Crystal record: Ga2TeSe (P42/mcm)

Ga2TeSe was built from Ga2TeSe (Fmmm; itself made from InTe by substitution) by rearranging the Se and Te atoms into a pattern of space group P42/mcm.

Structure relaxed by PBE in the program GPAW. Relaxed separately: the machine-learned potential PET-MAD-S 1.6.

Computing times, on virtual CPUs of a shared server
Method | k-points | One run
PBE (GPAW) | 4×3×3 | 86 s on 2 CPUs
PET-MAD-S 1.6 | n/a | under 1 s on 1 CPU
One run is the wall time to compute the 16-atom cell from scratch, at fixed geometry with those k-points, plus any analysis of its bands, orbitals and charges, which differs between methods.

A machine-learned potential finds that this structure, once disturbed, distorts and gains at least 13 meV per atom.

{"space_group": "P42/mcm (No. 132)", "abc_angstrom": [8.048, 8.048, 6.499], "angles": [90, 90, 90], "sites": [["Ga", "4e", 0, 0.5, 0.25], ["Ga", "2b", 0, 0, 0.25], ["Ga", "2d", 0.5, 0.5, 0.25], ["Se", "4j", 0.1648, 0.8352, 0], ["Te", "4i", 0.3148, 0.3148, 0]]}

At 0 K, PET-MAD-S 1.6 finds it unstable, with imaginary vibration at the zone centre (down to 47i cm⁻¹). In PBE another ordering, of space group P4/mbm, lies 6 meV/atom lower.

Property | Method and value
Formation energy (eV/atom) | PBE gives −0.334, PET-MAD-S 1.6 gives −0.353
Volume per atom (Å³) | PBE gives 26.31, PET-MAD-S 1.6 gives 26.64

It has no band gap in PBE.